Relaxed structures: InSn

The outermost plane of In on both faces of a (010) film of InSn was replaced by Al, Cd or Tl. The film has 12 atoms in its cell. They relaxed, at the in-plane lattice that an earlier step gave it.

A (010) film of InSn, about 10 Å thick ({110} on the underlying cubic axes), relaxed in PBEsol (GPAW):
12
Lattice="5.7613 -0.0075 0 -2.0306 5.4184 0 0 0 21.4587" pbc="T T F"
In 2.881 -0.004 6.807
Sn -1.015 2.709 6.945
Sn 0 0 8.096
In 1.865 2.705 8.154
In 2.881 -0.004 9.989
Sn -1.015 2.709 10.073
Sn 0 0 11.386
In 1.865 2.705 11.47
In 2.881 -0.004 13.304
Sn -1.015 2.709 13.362
Sn 0 0 14.513
In 1.865 2.705 14.651

A (010) film of InSn, about 10 Å thick ({110} on the underlying cubic axes), with Al for the outermost In, relaxed in PBEsol (GPAW):
12
Lattice="5.7613 -0.0075 0 -2.0306 5.4184 0 0 0 20.96" pbc="T T F"
Sn -1.015 2.709 6.599
Al 2.881 -0.004 7.286
Sn 0 0 7.743
In 1.865 2.705 7.712
Sn -1.015 2.709 9.684
In 2.881 -0.004 10.095
In 1.865 2.705 10.865
Sn 0 0 11.276
In 2.881 -0.004 13.248
Sn -1.015 2.709 13.217
Al 1.865 2.705 13.674
Sn 0 0 14.361

A (010) film of InSn, about 10 Å thick ({110} on the underlying cubic axes), with Cd for the outermost In, relaxed in PBEsol (GPAW):
12
Lattice="5.7613 -0.0075 0 -2.0306 5.4184 0 0 0 20.96" pbc="T T F"
Sn -1.015 2.709 6.571
Cd 2.881 -0.004 6.912
In 1.865 2.705 7.733
Sn 0 0 7.809
Sn -1.015 2.709 9.726
In 2.881 -0.004 9.945
In 1.865 2.705 11.015
Sn 0 0 11.234
In 2.881 -0.004 13.227
Sn -1.015 2.709 13.151
Cd 1.865 2.705 14.048
Sn 0 0 14.389

A (010) film of InSn, about 10 Å thick ({110} on the underlying cubic axes), with Tl for the outermost In, relaxed in PBEsol (GPAW):
12
Lattice="5.7613 -0.0075 0 -2.0306 5.4184 0 0 0 20.96" pbc="T T F"
Tl 2.881 -0.004 6.268
Sn -1.015 2.709 6.769
Sn 0 0 7.842
In 1.865 2.705 7.997
In 2.881 -0.004 9.64
Sn -1.015 2.709 9.883
Sn 0 0 11.077
In 1.865 2.705 11.32
In 2.881 -0.004 12.963
Sn -1.015 2.709 13.118
Sn 0 0 14.191
Tl 1.865 2.705 14.692
